Relaxed structures: Ba3NiO4

Biaxial strain was applied to Ba3NiO4 in the (0001) plane. Positive strain is tensile. The atoms and the rest of the lattice relaxed, so that the only stress is the imposed one.

Ba3NiO4 (R-3c), spin-polarized, relaxed in PBEsol (VASP):
{"group": "R-3c", "cell": {"a": 7.738, "c": 16.491}, "sites": [["Ba", "18e", 0, 0.4151, 0.25], ["Ni", "6a", 0, 0, 0.25], ["O", "6b", 0, 0, 0], ["O", "18e", 0, 0.2342, 0.75]]}

Ba3NiO4 (R-3c), -0.5% biaxial strain in the (0001) plane, spin-polarized, relaxed in PBEsol (VASP):
{"group": "R-3c", "cell": {"a": 7.7, "c": 16.567}, "sites": [["Ba", "18e", 0, 0.4153, 0.25], ["Ni", "6a", 0, 0, 0.25], ["O", "6b", 0, 0, 0], ["O", "18e", 0, 0.235, 0.75]]}

Ba3NiO4 (R-3c), +0.5% biaxial strain in the (0001) plane, spin-polarized, relaxed in PBEsol (VASP):
{"group": "R-3c", "cell": {"a": 7.777, "c": 16.416}, "sites": [["Ba", "18e", 0, 0.4148, 0.25], ["Ni", "6a", 0, 0, 0.25], ["O", "6b", 0, 0, 0], ["O", "18e", 0, 0.2334, 0.75]]}

Ba3NiO4 (R-3c), +1% biaxial strain in the (0001) plane, spin-polarized, relaxed in PBEsol (VASP):
{"group": "R-3c", "cell": {"a": 7.816, "c": 16.345}, "sites": [["Ba", "18e", 0, 0.4145, 0.25], ["Ni", "6a", 0, 0, 0.25], ["O", "6b", 0, 0, 0], ["O", "18e", 0, 0.2325, 0.75]]}

Ba3NiO4 (R-3c), +1% biaxial strain in the (0001) plane, other dimensions held, spin-polarized, relaxed in PBEsol (VASP):
{"group": "R-3c", "cell": {"a": 7.816, "c": 16.491}, "sites": [["Ba", "18e", 0, 0.4147, 0.25], ["Ni", "6a", 0, 0, 0.25], ["O", "6b", 0, 0, 0], ["O", "18e", 0, 0.2326, 0.75]]}
